Computed properties of Au6AgSn8 (R-3)

The starting structure is a calculated one from the Alexandria database (agm005996858).

The geometry is from r2SCAN (our DFT code, 500 eV cutoff) under symmetry constraints. Values from PBEsol (our DFT code) and the machine-learned potential PET-OMat-S follow a separate relaxation.

Computing times, on virtual CPUs of a shared AMD EPYC server
Method | k-points | One run
r2SCAN (our DFT code) | 5×5×5 | 59 s on 2 CPUs
r2SCAN (VASP) | 5×5×5 | not given
PBEsol (our DFT code) | 5×5×5 | 85 s on 1 CPU
r2SCAN+SOC (our DFT code) | 5×5×5 | 62 s on 6 CPUs
HISS (our DFT code) | 5×5×5 | 74 s on 12 CPUs
HSE06 (our DFT code) | 5×5×5 | 73 s on 12 CPUs
PET-OMat-S | n/a | under 1 s on 1 CPU
One run is the wall time to compute the 15-atom cell from scratch, at fixed geometry with those k-points, plus any analysis of its bands, orbitals and charges, which differs between methods.

The density of states is a broadened average over interpolated bands, and can be 20% or more from the value at the Fermi level itself.

Property | Method and value
Formation energy (eV/atom) | r2SCAN gives −0.028, PBEsol gives −0.112, PET-OMat-S gives −0.129
Volume per atom (Å³) | r2SCAN gives 24.05, PBEsol gives 23.36, PET-OMat-S gives 24.77
Bulk modulus (GPa) | PBEsol gives 75, PET-OMat-S gives 62
Density of states within 0.4 eV of E_F (states/eV per atom) | r2SCAN gives 0.38, PBEsol gives 0.40
Shear modulus (GPa) | PBEsol gives 6, PET-OMat-S gives 6
Debye temperature from elasticity (K) | PBEsol gives 87, PET-OMat-S gives 93

It has no band gap in r2SCAN. It has none in HISS or HSE06 either.

At 0 K, PBEsol finds no imaginary vibration at the zone centre.

The crystal is trigonal (R-3). Its primitive cell in POSCAR format:
Au6AgSn8
1.0
4.0353 2.3298 6.3948
-4.0353 2.3298 6.3948
0 -4.6596 6.3948
Ag Sn Au
1 8 6
Direct
0 0 0
0.3324 0.3324 0.3324
0.6676 0.6676 0.6676
0.1123 0.4188 0.788
0.8877 0.5812 0.212
0.788 0.1123 0.4188
0.212 0.8877 0.5812
0.4188 0.788 0.1123
0.5812 0.212 0.8877
0.9297 0.2685 0.5734
0.0703 0.7315 0.4266
0.5734 0.9297 0.2685
0.4266 0.0703 0.7315
0.2685 0.5734 0.9297
0.7315 0.4266 0.0703